Crystal record: Hf4Cu4Ge2Si2Bi3Sb (Fmm2)

This crystal was modelled from Zr2Cu2GeSiSb2 (P-4m2) by replacing Zr by Hf, then replacing 75% of the Sb by Bi in an ordered pattern.

The geometry is from r2SCAN (our DFT code, 500 eV cutoff) under symmetry constraints. Single-point runs followed with the hybrid HSE06 (our DFT code). Values from PBEsol (VASP) follow a separate relaxation.

Computing times, on virtual CPUs of a shared AMD EPYC server
Method | k-points | One run
r2SCAN (our DFT code) | 6×6×6 | 2.7 min on 2 CPUs
r2SCAN (VASP) | 6×6×6 | not given
PBEsol (VASP) | 6×6×6 | not given
r2SCAN+SOC (our DFT code) | 6×6×6 | 2.7 min on 8 CPUs
HSE06 (our DFT code) | 6×6×6 | 2 min on 16 CPUs
One run is the wall time to compute the 16-atom cell from scratch, at fixed geometry with those k-points, plus any analysis of its bands, orbitals and charges, which differs between methods.

HSE06 tends to make a metal's bands too wide and its moments too large, so a GGA is often nearer to measurement. The density of states is a broadened average over interpolated bands, and can be 20% or more from the value at the Fermi level itself.

The crystal is orthorhombic (Fmm2). Its primitive cell in POSCAR format:
Hf4Cu4Ge2Si2Bi3Sb
1.0
-3.8321 3.8329 0
-3.8321 -3.8329 0
3.8321 0 10.4164
Si Cu Ge Hf Bi Sb
2 4 2 4 3 1
Direct
0.2483 0.2483 0.4977
0.7493 0.7493 0.4977
0.0093 0.0093 0.0049
0.4956 0.4956 0.0049
0.0092 0.4957 0.0049
0.4957 0.0092 0.0049
0.2483 0.7494 0.4977
0.7494 0.2483 0.4977
0.3994 0.8994 0.2988
0.8994 0.3994 0.2988
0.098 0.098 0.6961
0.5971 0.5971 0.6942
0.6576 0.1576 0.8152
0.1576 0.6576 0.8152
0.8421 0.8421 0.1843
0.3437 0.3437 0.1875

Property | r2SCAN | HSE06 | PBEsol
Formation energy (eV/atom) | −0.162 | n/a | −0.200
Volume per atom (Å³) | 19.12 | n/a | 18.52
Density of states within 0.4 eV of E_F (states/eV per atom) | 0.25 | 0.20 | 0.28

It has no band gap in r2SCAN. It has none in HSE06 either.

At 0 K, the machine-learned potential PET-OMat-S finds no imaginary vibration in a supercell of 64 atoms.